Relaxed structures: V9O17

Biaxial strain was applied to V9O17 in the (001) plane. Positive strain is tensile. The atoms and the rest of the lattice relaxed, so that the only stress is the imposed one.

V9O17 (P-1), spin-polarized, relaxed in r2SCAN (doubtful: the cells may differ in a second way, such as a distortion that only some of them made, so their differences needn't come from the stated change):
{"group": "P-1", "cell": {"a": 5.413, "b": 6.989, "c": 14.511, "alpha": 96.88, "beta": 90.86, "gamma": 108.97}, "sites": [["O", "2i", 0.024, 0.0593, 0.2531], ["O", "2i", 0.0364, 0.5876, 0.6549], ["O", "2i", 0.0371, 0.8925, 0.929], ["O", "2i", 0.1125, 0.5521, 0.84], ["O", "2i", 0.1362, 0.3314, 0.5108], ["O", "2i", 0.1504, 0.8134, 0.0948], ["O", "2i", 0.2035, 0.9921, 0.4192], ["O", "2i", 0.2041, 0.46, 0.0205], ["O", "2i", 0.2164, 0.309, 0.695], ["O", "2i", 0.275, 0.9623, 0.6045], ["O", "2i", 0.3081, 0.7438, 0.2777], ["O", "2i", 0.3679, 0.3968, 0.1931], ["O", "2i", 0.3768, 0.7081, 0.4621], ["O", "2i", 0.3878, 0.2339, 0.8614], ["O", "2i", 0.4458, 0.3663, 0.3722], ["O", "2i", 0.4474, 0.8838, 0.7707], ["O", "2i", 0.4646, 0.1854, 0.0444], ["V", "1f", 0.5, 0, 0.5], ["V", "1h", 0.5, 0.5, 0.5], ["V", "2i", 0.0899, 0.7091, 0.3871], ["V", "2i", 0.0975, 0.212, 0.3879], ["V", "2i", 0.1946, 0.1918, 0.9554], ["V", "2i", 0.2008, 0.6933, 0.9593], ["V", "2i", 0.2488, 0.5966, 0.1604], ["V", "2i", 0.2495, 0.1071, 0.1629], ["V", "2i", 0.324, 0.5903, 0.7272], ["V", "2i", 0.3285, 0.0881, 0.723]]}

V9O17 (P-1), spin-polarized, relaxed in PBEsol:
{"group": "P-1", "cell": {"a": 5.38, "b": 6.989, "c": 14.431, "alpha": 97.34, "beta": 91.11, "gamma": 109.42}, "sites": [["O", "2i", 0.0295, 0.0613, 0.254], ["O", "2i", 0.0379, 0.5897, 0.6539], ["O", "2i", 0.0406, 0.892, 0.9283], ["O", "2i", 0.1173, 0.5514, 0.8382], ["O", "2i", 0.1402, 0.3331, 0.5116], ["O", "2i", 0.1505, 0.818, 0.0968], ["O", "2i", 0.2039, 0.9915, 0.4199], ["O", "2i", 0.204, 0.4621, 0.021], ["O", "2i", 0.2154, 0.3083, 0.6946], ["O", "2i", 0.2775, 0.9648, 0.6039], ["O", "2i", 0.3025, 0.7406, 0.2784], ["O", "2i", 0.363, 0.3949, 0.192], ["O", "2i", 0.3771, 0.7085, 0.4631], ["O", "2i", 0.3886, 0.2366, 0.8612], ["O", "2i", 0.4439, 0.3661, 0.3726], ["O", "2i", 0.4483, 0.8888, 0.7718], ["O", "2i", 0.4622, 0.1871, 0.0424], ["V", "1f", 0.5, 0, 0.5], ["V", "1h", 0.5, 0.5, 0.5], ["V", "2i", 0.0868, 0.7052, 0.3878], ["V", "2i", 0.087, 0.2041, 0.3856], ["V", "2i", 0.186, 0.6845, 0.9557], ["V", "2i", 0.1919, 0.1865, 0.9583], ["V", "2i", 0.2562, 0.6068, 0.1592], ["V", "2i", 0.2604, 0.1118, 0.1612], ["V", "2i", 0.325, 0.0926, 0.7266], ["V", "2i", 0.3318, 0.5916, 0.7259]]}

V9O17 (P-1), -0.75% biaxial strain in the (001) plane, spin-polarized, relaxed in r2SCAN (doubtful: the cells may differ in a second way, such as a distortion that only some of them made, so their differences needn't come from the stated change):
{"group": "P-1", "cell": {"a": 5.366, "b": 6.941, "c": 14.602, "alpha": 96.99, "beta": 90.73, "gamma": 109.17}, "sites": [["O", "2i", 0.0275, 0.0608, 0.2539], ["O", "2i", 0.036, 0.5877, 0.6555], ["O", "2i", 0.0375, 0.8923, 0.9285], ["O", "2i", 0.12, 0.5512, 0.8393], ["O", "2i", 0.1395, 0.3349, 0.5112], ["O", "2i", 0.1498, 0.815, 0.095], ["O", "2i", 0.201, 0.9918, 0.42], ["O", "2i", 0.2044, 0.4604, 0.021], ["O", "2i", 0.2161, 0.3071, 0.694], ["O", "2i", 0.2798, 0.962, 0.6042], ["O", "2i", 0.3055, 0.7446, 0.2777], ["O", "2i", 0.3629, 0.3972, 0.1931], ["O", "2i", 0.377, 0.7082, 0.4615], ["O", "2i", 0.3876, 0.2337, 0.8609], ["O", "2i", 0.4469, 0.8861, 0.7713], ["O", "2i", 0.4482, 0.3677, 0.3737], ["O", "2i", 0.4635, 0.1852, 0.0444], ["V", "1f", 0.5, 0, 0.5], ["V", "1h", 0.5, 0.5, 0.5], ["V", "2i", 0.0873, 0.7072, 0.3882], ["V", "2i", 0.0915, 0.2084, 0.3858], ["V", "2i", 0.196, 0.6906, 0.9579], ["V", "2i", 0.1962, 0.1912, 0.9552], ["V", "2i", 0.2461, 0.6008, 0.1603], ["V", "2i", 0.255, 0.1095, 0.1622], ["V", "2i", 0.3269, 0.0877, 0.7228], ["V", "2i", 0.3295, 0.5903, 0.7272]]}

V9O17 (P-1), -0.75% biaxial strain in the (001) plane, spin-polarized, relaxed in PBEsol:
{"group": "P-1", "cell": {"a": 5.338, "b": 6.934, "c": 14.519, "alpha": 97.43, "beta": 90.97, "gamma": 109.46}, "sites": [["O", "2i", 0.0303, 0.0616, 0.2545], ["O", "2i", 0.0363, 0.5891, 0.6548], ["O", "2i", 0.0416, 0.8917, 0.9282], ["O", "2i", 0.1208, 0.5495, 0.8384], ["O", "2i", 0.1376, 0.334, 0.5112], ["O", "2i", 0.1507, 0.8178, 0.096], ["O", "2i", 0.2032, 0.9926, 0.4209], ["O", "2i", 0.2071, 0.4634, 0.0216], ["O", "2i", 0.2165, 0.3068, 0.6936], ["O", "2i", 0.2794, 0.963, 0.6042], ["O", "2i", 0.3001, 0.7426, 0.2782], ["O", "2i", 0.361, 0.3962, 0.1927], ["O", "2i", 0.3789, 0.7085, 0.4621], ["O", "2i", 0.3871, 0.2348, 0.8606], ["O", "2i", 0.4457, 0.3658, 0.373], ["O", "2i", 0.4475, 0.8881, 0.7724], ["O", "2i", 0.4598, 0.1852, 0.0437], ["V", "1f", 0.5, 0, 0.5], ["V", "1h", 0.5, 0.5, 0.5], ["V", "2i", 0.0864, 0.705, 0.3874], ["V", "2i", 0.0867, 0.2051, 0.386], ["V", "2i", 0.187, 0.6838, 0.9557], ["V", "2i", 0.1936, 0.1876, 0.9581], ["V", "2i", 0.2539, 0.6077, 0.1594], ["V", "2i", 0.2591, 0.1116, 0.161], ["V", "2i", 0.3262, 0.0915, 0.7264], ["V", "2i", 0.3329, 0.5914, 0.7263]]}

V9O17 (P-1), +0.75% biaxial strain in the (001) plane, spin-polarized, relaxed in r2SCAN (doubtful: the cells may differ in a second way, such as a distortion that only some of them made, so their differences needn't come from the stated change):
{"group": "P-1", "cell": {"a": 5.447, "b": 7.046, "c": 14.434, "alpha": 96.83, "beta": 91.0, "gamma": 109.18}, "sites": [["O", "2i", 0.0279, 0.0617, 0.2534], ["O", "2i", 0.0344, 0.8921, 0.9289], ["O", "2i", 0.0386, 0.5886, 0.6541], ["O", "2i", 0.1117, 0.5538, 0.8392], ["O", "2i", 0.1454, 0.334, 0.512], ["O", "2i", 0.1499, 0.8144, 0.0957], ["O", "2i", 0.2013, 0.459, 0.02], ["O", "2i", 0.2022, 0.9902, 0.4186], ["O", "2i", 0.213, 0.3087, 0.6956], ["O", "2i", 0.2771, 0.9652, 0.6038], ["O", "2i", 0.3101, 0.7419, 0.278], ["O", "2i", 0.3673, 0.3961, 0.1923], ["O", "2i", 0.3728, 0.7083, 0.463], ["O", "2i", 0.389, 0.2355, 0.8617], ["O", "2i", 0.4462, 0.3693, 0.3737], ["O", "2i", 0.4474, 0.8866, 0.7706], ["O", "2i", 0.4673, 0.1871, 0.0432], ["V", "1f", 0.5, 0, 0.5], ["V", "1h", 0.5, 0.5, 0.5], ["V", "2i", 0.0877, 0.7082, 0.3891], ["V", "2i", 0.0896, 0.2056, 0.3846], ["V", "2i", 0.1925, 0.1907, 0.9552], ["V", "2i", 0.1968, 0.6923, 0.9588], ["V", "2i", 0.2495, 0.5972, 0.1611], ["V", "2i", 0.2593, 0.1097, 0.162], ["V", "2i", 0.3233, 0.0889, 0.7237], ["V", "2i", 0.327, 0.59, 0.7263]]}

V9O17 (P-1), +0.75% biaxial strain in the (001) plane, spin-polarized, relaxed in PBEsol:
{"group": "P-1", "cell": {"a": 5.419, "b": 7.039, "c": 14.352, "alpha": 97.27, "beta": 91.25, "gamma": 109.47}, "sites": [["O", "2i", 0.0288, 0.0615, 0.2536], ["O", "2i", 0.0382, 0.5894, 0.6531], ["O", "2i", 0.0395, 0.8924, 0.9285], ["O", "2i", 0.1147, 0.553, 0.8382], ["O", "2i", 0.1421, 0.3323, 0.512], ["O", "2i", 0.1505, 0.8181, 0.0973], ["O", "2i", 0.2018, 0.461, 0.0206], ["O", "2i", 0.2051, 0.9911, 0.4192], ["O", "2i", 0.2136, 0.3088, 0.6954], ["O", "2i", 0.2755, 0.9658, 0.6038], ["O", "2i", 0.3051, 0.7395, 0.2786], ["O", "2i", 0.365, 0.3943, 0.1916], ["O", "2i", 0.3761, 0.7089, 0.4639], ["O", "2i", 0.3898, 0.2377, 0.8617], ["O", "2i", 0.4427, 0.3665, 0.3722], ["O", "2i", 0.4487, 0.8891, 0.7714], ["O", "2i", 0.4634, 0.1882, 0.0418], ["V", "1f", 0.5, 0, 0.5], ["V", "1h", 0.5, 0.5, 0.5], ["V", "2i", 0.0875, 0.204, 0.3856], ["V", "2i", 0.0877, 0.7056, 0.3878], ["V", "2i", 0.186, 0.6857, 0.9562], ["V", "2i", 0.1908, 0.1862, 0.9584], ["V", "2i", 0.2578, 0.6053, 0.159], ["V", "2i", 0.2617, 0.112, 0.1616], ["V", "2i", 0.3241, 0.0934, 0.7267], ["V", "2i", 0.3301, 0.5913, 0.7257]]}

V9O17 (P-1), +1.5% biaxial strain in the (001) plane, spin-polarized, relaxed in r2SCAN (doubtful: the cells may differ in a second way, such as a distortion that only some of them made, so their differences needn't come from the stated change):
{"group": "P-1", "cell": {"a": 5.488, "b": 7.098, "c": 14.353, "alpha": 96.81, "beta": 91.11, "gamma": 109.19}, "sites": [["O", "2i", 0.0278, 0.0618, 0.2532], ["O", "2i", 0.0329, 0.892, 0.929], ["O", "2i", 0.0403, 0.5894, 0.6535], ["O", "2i", 0.1075, 0.5546, 0.8391], ["O", "2i", 0.1477, 0.3338, 0.5124], ["O", "2i", 0.1497, 0.8138, 0.0958], ["O", "2i", 0.2005, 0.4588, 0.0197], ["O", "2i", 0.2025, 0.9894, 0.4181], ["O", "2i", 0.212, 0.3095, 0.6962], ["O", "2i", 0.2763, 0.9665, 0.6037], ["O", "2i", 0.3118, 0.7408, 0.2781], ["O", "2i", 0.3686, 0.3954, 0.192], ["O", "2i", 0.3712, 0.7086, 0.4635], ["O", "2i", 0.3897, 0.2368, 0.8621], ["O", "2i", 0.4452, 0.3698, 0.3737], ["O", "2i", 0.4483, 0.8875, 0.7706], ["O", "2i", 0.4688, 0.1879, 0.043], ["V", "1f", 0.5, 0, 0.5], ["V", "1h", 0.5, 0.5, 0.5], ["V", "2i", 0.0883, 0.7091, 0.3895], ["V", "2i", 0.0885, 0.2045, 0.3843], ["V", "2i", 0.1908, 0.1908, 0.9553], ["V", "2i", 0.1974, 0.693, 0.9594], ["V", "2i", 0.2513, 0.5946, 0.1615], ["V", "2i", 0.2615, 0.1092, 0.1617], ["V", "2i", 0.3213, 0.0894, 0.7243], ["V", "2i", 0.3251, 0.5894, 0.7258]]}

V9O17 (P-1), +1.5% biaxial strain in the (001) plane, spin-polarized, relaxed in PBEsol:
{"group": "P-1", "cell": {"a": 5.459, "b": 7.091, "c": 14.272, "alpha": 97.26, "beta": 91.39, "gamma": 109.47}, "sites": [["O", "2i", 0.0277, 0.0608, 0.2532], ["O", "2i", 0.0388, 0.5896, 0.6525], ["O", "2i", 0.0389, 0.8928, 0.9287], ["O", "2i", 0.1121, 0.5546, 0.8383], ["O", "2i", 0.1438, 0.3319, 0.5122], ["O", "2i", 0.1505, 0.8182, 0.0976], ["O", "2i", 0.1996, 0.46, 0.0202], ["O", "2i", 0.2061, 0.9904, 0.4186], ["O", "2i", 0.2127, 0.3098, 0.6961], ["O", "2i", 0.2738, 0.9667, 0.6037], ["O", "2i", 0.307, 0.7381, 0.2788], ["O", "2i", 0.3662, 0.393, 0.1912], ["O", "2i", 0.3752, 0.7093, 0.4645], ["O", "2i", 0.3914, 0.2396, 0.8622], ["O", "2i", 0.4415, 0.3664, 0.3718], ["O", "2i", 0.4496, 0.8898, 0.7711], ["O", "2i", 0.4647, 0.1893, 0.0413], ["V", "1f", 0.5, 0, 0.5], ["V", "1h", 0.5, 0.5, 0.5], ["V", "2i", 0.088, 0.2036, 0.3855], ["V", "2i", 0.0882, 0.7058, 0.3879], ["V", "2i", 0.1861, 0.6867, 0.9568], ["V", "2i", 0.1899, 0.1858, 0.9586], ["V", "2i", 0.2595, 0.6036, 0.159], ["V", "2i", 0.2627, 0.112, 0.1619], ["V", "2i", 0.3235, 0.0944, 0.727], ["V", "2i", 0.3285, 0.591, 0.7255]]}

V9O17 (P-1), +1.5% biaxial strain in the (001) plane, other dimensions held, spin-polarized, relaxed in r2SCAN (doubtful: the cells may differ in a second way, such as a distortion that only some of them made, so their differences needn't come from the stated change):
{"group": "P-1", "cell": {"a": 5.49, "b": 7.1, "c": 14.514, "alpha": 97.03, "beta": 90.92, "gamma": 109.13}, "sites": [["O", "2i", 0.0278, 0.0625, 0.2534], ["O", "2i", 0.0332, 0.8922, 0.9292], ["O", "2i", 0.0406, 0.5887, 0.6539], ["O", "2i", 0.1066, 0.5536, 0.8395], ["O", "2i", 0.1473, 0.334, 0.5121], ["O", "2i", 0.1489, 0.8145, 0.0951], ["O", "2i", 0.1994, 0.4581, 0.0196], ["O", "2i", 0.2013, 0.9892, 0.4183], ["O", "2i", 0.2128, 0.3092, 0.6959], ["O", "2i", 0.2774, 0.966, 0.604], ["O", "2i", 0.3125, 0.7417, 0.2775], ["O", "2i", 0.3694, 0.3966, 0.1923], ["O", "2i", 0.3707, 0.7083, 0.4629], ["O", "2i", 0.3883, 0.2353, 0.8624], ["O", "2i", 0.4461, 0.3701, 0.3742], ["O", "2i", 0.4483, 0.8856, 0.7702], ["O", "2i", 0.4695, 0.1895, 0.043], ["V", "1f", 0.5, 0, 0.5], ["V", "1h", 0.5, 0.5, 0.5], ["V", "2i", 0.0882, 0.7096, 0.39], ["V", "2i", 0.089, 0.205, 0.3844], ["V", "2i", 0.1916, 0.1908, 0.9551], ["V", "2i", 0.1974, 0.6926, 0.9592], ["V", "2i", 0.2511, 0.5943, 0.1616], ["V", "2i", 0.2583, 0.1093, 0.1622], ["V", "2i", 0.3233, 0.0879, 0.7236], ["V", "2i", 0.3251, 0.5887, 0.7252]]}

V9O17 (P-1), +1.5% biaxial strain in the (001) plane, other dimensions held, spin-polarized, relaxed in PBEsol:
{"group": "P-1", "cell": {"a": 5.46, "b": 7.093, "c": 14.435, "alpha": 97.43, "beta": 91.12, "gamma": 109.42}, "sites": [["O", "2i", 0.0279, 0.0618, 0.2534], ["O", "2i", 0.0388, 0.8924, 0.929], ["O", "2i", 0.0396, 0.5893, 0.653], ["O", "2i", 0.1122, 0.5542, 0.8387], ["O", "2i", 0.1429, 0.3321, 0.5118], ["O", "2i", 0.1492, 0.8187, 0.0975], ["O", "2i", 0.1987, 0.4602, 0.0204], ["O", "2i", 0.2057, 0.9904, 0.4191], ["O", "2i", 0.2131, 0.3096, 0.6958], ["O", "2i", 0.2748, 0.9665, 0.6041], ["O", "2i", 0.3067, 0.7384, 0.2784], ["O", "2i", 0.3661, 0.3936, 0.1914], ["O", "2i", 0.375, 0.7092, 0.4639], ["O", "2i", 0.3912, 0.2386, 0.8624], ["O", "2i", 0.4421, 0.3669, 0.3723], ["O", "2i", 0.4512, 0.8893, 0.7712], ["O", "2i", 0.4654, 0.1914, 0.0408], ["V", "1f", 0.5, 0, 0.5], ["V", "1h", 0.5, 0.5, 0.5], ["V", "2i", 0.0876, 0.7056, 0.3882], ["V", "2i", 0.0877, 0.2037, 0.3858], ["V", "2i", 0.1859, 0.6851, 0.9561], ["V", "2i", 0.1906, 0.1853, 0.9585], ["V", "2i", 0.2599, 0.6052, 0.1593], ["V", "2i", 0.2608, 0.1122, 0.1624], ["V", "2i", 0.3241, 0.0937, 0.7266], ["V", "2i", 0.33, 0.5909, 0.7249]]}
